Relaxed structures: Sr3Pt7Au2

One point defect at a time was put into Sr3Pt7Au2: Pt vacancy (6-fold site); Pt-on-Au antisite. The perfect cell has 36 atoms. Its lattice was held, and the atoms relaxed.

Sr3Pt7Au2 (C2/m), relaxed in r2SCAN:
{"group": "C2/m", "cell": {"a": 9.554, "b": 5.516, "c": 9.544, "beta": 109.49}, "sites": [["Au", "4i", 0.1672, 0.5, 0.0018], ["Pt", "2d", 0, 0.5, 0.5], ["Pt", "4i", 0.0857, 0.5, 0.2542], ["Pt", "8j", 0.1657, 0.2486, 0.7457], ["Sr", "2a", 0, 0, 0], ["Sr", "4i", 0.1412, 0, 0.4236]]}

A neutral Pt vacancy (6-fold site) in Sr3Pt7Au2 (C2/m), 36-atom cell, relaxed in r2SCAN:
{"group": "C2/m", "cell": {"a": 9.554, "b": 16.548, "c": 9.544, "beta": 109.49}, "sites": [["Au", "4i", 0.175, 0.5, 0.0045], ["Au", "8j", 0.1627, 0.1708, 0.0003], ["Pt", "4h", 0, 0.1674, 0.5], ["Pt", "4i", 0.0795, 0.5, 0.2473], ["Pt", "8j", 0.0871, 0.1665, 0.2568], ["Pt", "8j", 0.1652, 0.0825, 0.7433], ["Pt", "8j", 0.1658, 0.2509, 0.7435], ["Pt", "8j", 0.1673, 0.4174, 0.7521], ["Sr", "2a", 0, 0, 0], ["Sr", "4g", 0, 0.337, 0], ["Sr", "4i", 0.1451, 0, 0.4235], ["Sr", "8j", 0.1386, 0.3355, 0.4223]]}

A neutral Pt vacancy (6-fold site) in Sr3Pt7Au2 (C2/m), 36-atom cell, relaxed in PBEsol (doubtful: it relaxed to a cell whose proportions differ from the given one's by over 8%):
{"group": "C2/m", "cell": {"a": 9.477, "b": 16.415, "c": 9.468, "beta": 109.49}, "sites": [["Au", "4i", 0.1742, 0.5, 0.0043], ["Au", "8j", 0.163, 0.1703, 0.9998], ["Pt", "4h", 0, 0.1674, 0.5], ["Pt", "4i", 0.0797, 0.5, 0.2474], ["Pt", "8j", 0.0872, 0.1667, 0.2566], ["Pt", "8j", 0.1651, 0.0825, 0.7432], ["Pt", "8j", 0.1658, 0.2509, 0.7436], ["Pt", "8j", 0.1674, 0.4174, 0.7523], ["Sr", "2a", 0, 0, 0], ["Sr", "4g", 0, 0.3364, 0], ["Sr", "4i", 0.145, 0, 0.4236], ["Sr", "8j", 0.1387, 0.3356, 0.4227]]}

A neutral Pt-on-Au antisite in Sr3Pt7Au2 (C2/m), 36-atom cell, relaxed in r2SCAN:
36
Lattice="2.758 -1.5924 -8.9967 0 -9.5541 0 -8.2741 4.7771 0" pbc="T T T"
Sr 0.059 -6.404 -8.987
Au -2.704 -4.808 -8.978
Au -0.052 -0.025 -8.978
Au -5.521 0.057 -8.978
Pt -4.141 -3.979 -6.753
Pt -1.369 -8.76 -6.698
Pt 1.379 -8.757 -6.749
Pt -2.76 -6.359 -6.695
Pt -1.389 -3.985 -6.695
Pt 1.386 -3.989 -6.698
Pt -5.517 -1.593 -6.749
Pt 0.003 -1.586 -6.704
Pt -4.141 0.79 -6.704
Sr -5.516 -6.363 -5.195
Sr 0.006 -6.373 -5.167
Sr -2.764 -1.596 -5.195
Pt -2.751 -7.957 -4.49
Pt -5.521 -3.182 -4.511
Pt 0 -3.193 -4.49
Sr 0 -9.552 -3.809
Sr -2.756 -4.778 -3.805
Sr -5.518 -0.001 -3.809
Pt -4.144 -7.157 -2.293
Pt -5.522 -4.785 -2.3
Pt -6.903 -2.384 -2.256
Pt -4.133 -2.379 -2.3
Pt -1.39 -2.387 -2.293
Pt -2.753 -0.011 -2.293
Pt -6.883 2.39 -2.293
Pt -1.37 -7.161 -2.249
Pt 0 -4.787 -2.249
Sr -0.004 -9.491 -0.003
Au -5.513 -6.359 -0.017
Pt 0.006 -6.373 -0.042
Au -2.765 -1.601 -0.017
Sr -5.572 -0.028 -0.003

A neutral Pt-on-Au antisite in Sr3Pt7Au2 (C2/m), 36-atom cell, relaxed in PBEsol (doubtful: it relaxed to a cell whose proportions differ from the given one's by over 8%):
36
Lattice="2.7358 -1.5795 -8.9257 0 -9.4771 0 -8.2074 4.7385 0" pbc="T T T"
Sr 0.049 -6.346 -8.918
Au -2.692 -4.764 -8.912
Au 2.732 -4.693 -8.912
Au -0.041 -0.019 -8.912
Pt 1.367 -8.687 -6.695
Pt -4.106 -3.948 -6.699
Pt -5.472 -1.579 -6.695
Pt 0.003 -1.572 -6.652
Pt -4.109 0.783 -6.652
Pt -1.357 -8.69 -6.647
Pt -2.738 -6.307 -6.644
Pt -1.379 -3.953 -6.644
Pt 1.375 -3.957 -6.647
Sr -5.471 -6.312 -5.15
Sr 0.006 -6.321 -5.124
Sr -2.741 -1.583 -5.15
Pt -2.729 -7.894 -4.455
Pt -5.476 -3.156 -4.475
Pt 0 -3.167 -4.455
Sr 0 -9.475 -3.782
Sr -2.734 -4.74 -3.779
Sr -5.473 -0.001 -3.782
Pt -4.111 -7.099 -2.274
Pt -5.477 -4.747 -2.28
Pt -4.099 -2.36 -2.28
Pt -1.38 -2.367 -2.274
Pt -2.731 -0.012 -2.273
Pt -6.827 2.371 -2.273
Pt -1.358 -7.102 -2.233
Pt 0 -4.75 -2.233
Pt -6.848 -2.364 -2.237
Sr -0.003 -9.425 -0.003
Au -5.468 -6.309 -0.012
Pt 0.005 -6.321 -0.034
Au -2.742 -1.587 -0.012
Sr -5.518 -0.023 -0.003
